Trigonal LaEuO3 from first principles

LaEuO3 was modelled from LaGdO3 (P3m1; itself made from La2O3 by substitution) by replacing Gd by Eu.

How was it computed?
Structure relaxed by PBEsol in the program VASP. Relaxed separately: the machine-learned potential MACE-MPA-0.

Computing times, on virtual CPUs of a shared server
Method | k-points | One run
PBEsol (VASP) | 8×8×4 | 2.8 min on 4 CPUs
HSE06 (VASP) | 4×4×2 | 3.8 min on 8 CPUs
MACE-MPA-0 | n/a | under 1 s on 1 CPU
One run is the wall time to compute the 5-atom cell from scratch, at fixed geometry with those k-points, plus any analysis of its bands, orbitals and charges, which differs between methods.

PBEsol often misses the gap of magnetic compounds like this one. PBEsol: The 4f electrons are frozen in the core as in Lu3+, so there are no 4f levels or moments; without U the 4f levels lie too near the Fermi level. The spins were started parallel, and another order may lie lower.

Where are the atoms?
The crystal is trigonal, P3m1 (No. 156), with a = 3.827 Å, c = 5.923 Å. Its sites are O 1b (1/3, 2/3, 0.359), 1a (0, 0, 0.655), 1c (2/3, 1/3, 0.995); La 1a (0, 0, 0.240); Eu 1b (1/3, 2/3, 0.751). La has 7 O at 2.32 to 2.64 Å; Eu has 7 O at 2.28 to 2.64 Å.

What does the calculation predict?
Formation energy (eV/atom): PBEsol gives −3.250, MACE-MPA-0 gives −3.225
Spin moment per atom (μB): PBEsol gives 1.20
Volume per atom (Å³): PBEsol gives 15.02, MACE-MPA-0 gives 15.92
Bulk modulus (GPa): MACE-MPA-0 gives 102

It has no band gap in PBEsol.

What is known of its stability?
At 0 K, MACE-MPA-0 finds no imaginary vibration in a supercell of 40 atoms.